Relaxed structures: Ta4Co2N

One point defect at a time was put into Ta4Co2N: H interstitial; B interstitial. The perfect cell has 28 atoms. Its lattice was held, and the atoms relaxed.

Ta4Co2N (Fd-3m), spin-polarized, relaxed in PBE:
{"group": "Fd-3m", "origin": 2, "cell": {"a": 11.597}, "sites": [["Co", "32e", 0.041, 0.041, 0.209], ["N", "16d", 0, 0, 0.5], ["Ta", "16c", 0, 0, 0], ["Ta", "48f", 0.0615, 0.375, 0.875]]}

A neutral H interstitial in Ta4Co2N (Fd-3m), 28-atom cell, spin-polarized, relaxed in PBE:
{"group": "F-43m", "cell": {"a": 11.597}, "sites": [["Co", "16e", 0.0837, 0.0837, 0.4163], ["Co", "16e", 0.1618, 0.1618, 0.8382], ["H", "4d", 0.25, 0.25, 0.75], ["N", "16e", 0.1249, 0.1249, 0.1249], ["Ta", "16e", 0.1247, 0.1247, 0.6247], ["Ta", "24f", 0, 0, 0.1864], ["Ta", "24g", 0.064, 0.25, 0.25]]}

A neutral B interstitial in Ta4Co2N (Fd-3m), 28-atom cell, spin-polarized, relaxed in PBE:
{"group": "F-43m", "cell": {"a": 11.597}, "sites": [["B", "4d", 0.25, 0.25, 0.75], ["Co", "16e", 0.0791, 0.0791, 0.5791], ["Co", "16e", 0.1656, 0.1656, 0.1656], ["N", "16e", 0.1216, 0.1216, 0.8784], ["Ta", "16e", 0.1258, 0.1258, 0.3742], ["Ta", "24f", 0, 0, 0.1879], ["Ta", "24g", 0.0612, 0.25, 0.75]]}
